Crystal record: TlGaTe2 (P3m1)

This crystal was modelled from InGaS2 (P3m1; itself made from InSe by substitution) by replacing S by Te, then replacing In by Tl.

The geometry is from r2SCAN+rVV10 (our DFT code, 500 eV cutoff) under symmetry constraints. Single-point runs followed with the hybrid HSE06 (our DFT code). Values from rVV10 (our DFT code) follow a separate relaxation.

Computing times, on virtual CPUs of a shared AMD EPYC server
Method | k-points | One run
r2SCAN+rVV10 (our DFT code) | 11×11×2 | 2 min on 1 CPU
r2SCAN+rVV10 (VASP) | 11×11×2 | not given
rVV10 (our DFT code) | 11×11×2 | 84 s on 1 CPU
revTPSS (VASP) | 11×11×2 | not given
HSE06 (our DFT code) | 6×6×1 | 88 s on 2 CPUs
HSE12s (VASP) | 6×6×1 | not given
One run is the wall time to compute the 8-atom cell from scratch, at fixed geometry with those k-points, plus any analysis of its bands, orbitals and charges, which differs between methods.

Spin-orbit coupling is left out of the properties listed below, though the crystal holds Te and Tl.

data_TlGaTe2
_symmetry_space_group_name_H-M 'P3m1'
_symmetry_Int_Tables_number 156
_cell_length_a 4.222
_cell_length_b 4.222
_cell_length_c 17.308
_cell_angle_alpha 90
_cell_angle_beta 90
_cell_angle_gamma 120
loop_
_atom_site_label
_atom_site_fract_x
_atom_site_fract_y
_atom_site_fract_z
Te1 0.6667 0.3333 0.8484
Te2 0.6667 0.3333 0.1564
Te3 0.3333 0.6667 0.6514
Te4 0.3333 0.6667 0.3439
Ga1 0 0 0.5826
Ga2 0.3333 0.6667 0.9174
Tl1 0 0 0.4313
Tl2 0.3333 0.6667 0.0686

Method | Band gap (eV) | Formation energy (eV/atom) | Volume per atom (Å³) | Highest TO phonon at Γ (cm⁻¹)
r2SCAN+rVV10 | 0.05 | −0.226 | 33.40 | 229
HSE06 | 0.33 | n/a | n/a | n/a
rVV10 | 0.00 | −0.142 | 34.88 | 205

The r2SCAN+rVV10 gap is so narrow that the bands may be crossed or inverted.

A sample of this composition has been made, with a cell that fits I4/mcm (quoted by Panich, 2008).

At 0 K, r2SCAN+rVV10 finds no imaginary vibration at the zone centre.